Relaxed structures: Rb3NaW2O8

In Rb3NaW2O8, one O atom in 16 (2-fold site) was replaced by H, P or As. All runs used one cell of 28 atoms, in which the atoms and the lattice relaxed.

H substituting for O (2-fold site) in Rb3NaW2O8 (P-3m1), 1 in 16, spin-polarized, relaxed in r2SCAN:
28
Lattice="6.1651 0.0061 0.0368 -3.0772 5.3822 -0.0584 0.0935 -0.1168 15.7082" pbc="T T T"
O 3.237 1.313 0.111
W 3.131 1.811 1.804
O 3.126 3.584 2.02
Rb 0.032 3.673 2.463
O 1.659 1.123 2.55
O 4.547 1.143 2.662
Na 3.11 5.324 3.914
O -1.422 4.125 5.199
O 1.446 4.118 5.191
Rb 3.092 1.578 5.279
O 0.015 1.662 5.746
W 0.013 3.428 6.005
O 0.029 3.875 7.72
O 3.142 2.011 7.913
Rb 3.06 5.079 7.877
W 3.074 1.726 9.659
O 1.603 0.836 10.141
O 4.505 0.831 10.238
Rb -0.021 3.517 10.443
O 3.052 3.313 10.475
Na 6.179 -0.03 11.862
Rb 3.119 1.814 13.17
O -0.054 1.943 13.26
O -1.407 4.49 13.327
O 1.486 4.568 13.394
W 0.065 3.608 13.882
H 0.791 3.108 15.447
Rb 0.081 0.077 15.616

H substituting for O (2-fold site) in Rb3NaW2O8 (P-3m1), 1 in 16, spin-polarized, relaxed in PBEsol:
28
Lattice="6.1601 0.0111 0.037 -3.0705 5.3742 -0.0432 0.0939 -0.0724 15.648" pbc="T T T"
O 3.239 1.273 0.138
W 3.126 1.849 1.811
O 3.114 3.632 1.953
Rb 0.033 3.701 2.424
O 1.653 1.182 2.579
O 4.545 1.221 2.7
Na 3.107 5.343 3.913
O 1.438 4.085 5.122
O -1.435 4.1 5.17
Rb 3.086 1.583 5.292
O 0.011 1.647 5.788
W 0.012 3.425 5.977
O 0.063 3.938 7.677
O 3.189 2.08 7.901
Rb 3.025 5.061 7.866
W 3.06 1.727 9.634
O 1.567 0.825 10.035
O 4.477 0.806 10.217
Rb -0.035 3.513 10.369
O 3.021 3.29 10.502
Na 6.177 0.001 11.813
Rb 3.145 1.868 13.174
O -0.039 2.007 13.174
O -1.378 4.565 13.307
O 1.53 4.62 13.408
W 0.089 3.66 13.83
H 0.793 3.091 15.386
Rb 0.106 0.162 15.552

P substituting for O (2-fold site) in Rb3NaW2O8 (P-3m1), 1 in 16, spin-polarized, relaxed in r2SCAN:
28
Lattice="6.1751 0.0058 0.0432 -3.0825 5.3618 -0.1075 0.1145 -0.2629 16.5114" pbc="T T T"
Rb -2.931 5.31 0.249
O 3.244 1.388 0.303
W 3.211 1.632 2.057
O 3.205 3.357 2.521
O 1.754 0.877 2.774
O 4.637 0.87 2.825
Rb 0.114 3.433 3.037
Na -2.984 5.182 4.15
O -1.321 4.121 5.544
Rb 3.175 1.575 5.646
O 1.551 4.15 5.723
O 0.099 1.652 6.005
W 0.074 3.397 6.391
O -0.102 3.729 8.115
Rb -2.871 5.029 8.164
O 2.881 1.928 8.378
W 3.176 1.623 10.106
O 4.699 0.735 10.371
Rb 0.142 3.386 10.74
O 1.818 0.701 10.808
O 3.271 3.19 10.956
Na 6.126 -0.063 12.228
O 1.094 4.586 13.342
O -0.311 2.055 13.372
Rb 2.92 1.838 13.935
O -1.712 4.536 14.02
W -0.177 3.641 14.138
P 0.381 3.239 16.352

P substituting for O (2-fold site) in Rb3NaW2O8 (P-3m1), 1 in 16, spin-polarized, relaxed in PBEsol:
28
Lattice="6.1634 0.0097 0.0466 -3.0734 5.3462 -0.1143 0.1238 -0.2791 16.4414" pbc="T T T"
Rb -2.901 5.324 0.242
O 3.21 1.343 0.275
W 3.209 1.624 2.033
O 3.223 3.36 2.457
O 1.756 0.893 2.786
O 4.644 0.872 2.798
Rb 0.115 3.409 3.006
Na 3.191 5.151 4.171
O -1.326 4.045 5.497
Rb 3.17 1.539 5.641
O 1.551 4.087 5.658
O 0.104 1.591 6.038
W 0.078 3.351 6.362
O -0.085 3.749 8.078
Rb -2.861 4.969 8.134
O 2.902 1.962 8.329
W 3.174 1.609 10.054
O 4.699 0.714 10.311
O 1.804 0.672 10.717
Rb 0.138 3.37 10.69
O 3.264 3.158 10.939
Na 6.115 -0.061 12.185
O -0.283 2.048 13.344
O 1.073 4.611 13.257
Rb 2.936 1.847 13.908
O -1.724 4.513 13.992
W -0.167 3.649 14.091
P 0.431 3.306 16.3

As substituting for O (2-fold site) in Rb3NaW2O8 (P-3m1), 1 in 16, spin-polarized, relaxed in r2SCAN:
28
Lattice="6.174 0 0 -3.087 5.3468 0 0 0 16.6601" pbc="T T T"
As 0 3.565 0.062
Rb 0 0 0.334
O 3.087 1.782 0.299
W 3.087 1.782 2.073
O 1.648 0.952 2.738
O 4.526 0.952 2.738
O 3.087 3.443 2.738
Rb 0 3.565 3.247
Na 0 0 4.306
Rb 3.087 1.782 5.609
O 0 1.901 5.891
O -1.44 4.396 5.891
O 1.44 4.396 5.891
W 0 3.565 6.546
Rb 0 0 8.335
O 3.087 1.782 8.321
O 0 3.565 8.31
W 3.087 1.782 10.096
O 1.639 0.946 10.719
O 4.535 0.946 10.719
O 3.087 3.454 10.719
Rb 0 3.565 10.964
Na 0 0 12.214
O 0 1.896 13.72
O -1.445 4.399 13.72
O 1.445 4.399 13.72
Rb 3.087 1.782 14.017
W 0 3.565 14.314

As substituting for O (2-fold site) in Rb3NaW2O8 (P-3m1), 1 in 16, spin-polarized, relaxed in PBEsol:
28
Lattice="6.1578 0 0 -3.0789 5.3328 0 0 0 16.6122" pbc="T T T"
As 0 3.555 0.087
O 3.079 1.778 0.273
Rb 0 0 0.366
W 3.079 1.778 2.052
O 1.639 0.946 2.718
O 4.519 0.946 2.718
O 3.079 3.441 2.718
Rb 0 3.555 3.235
Na 0 0 4.297
Rb 3.079 1.778 5.596
O 0 1.889 5.871
O -1.443 4.388 5.871
O 1.443 4.388 5.871
W 0 3.555 6.526
Rb 0 0 8.315
O 3.079 1.778 8.271
O 0 3.555 8.294
W 3.079 1.778 10.048
O 1.628 0.94 10.669
O 4.53 0.94 10.669
O 3.079 3.454 10.669
Rb 0 3.555 10.928
Na 0 0 12.179
O 0 1.883 13.698
O -1.449 4.392 13.698
O 1.449 4.392 13.698
Rb 3.079 1.778 14.025
W 0 3.555 14.289
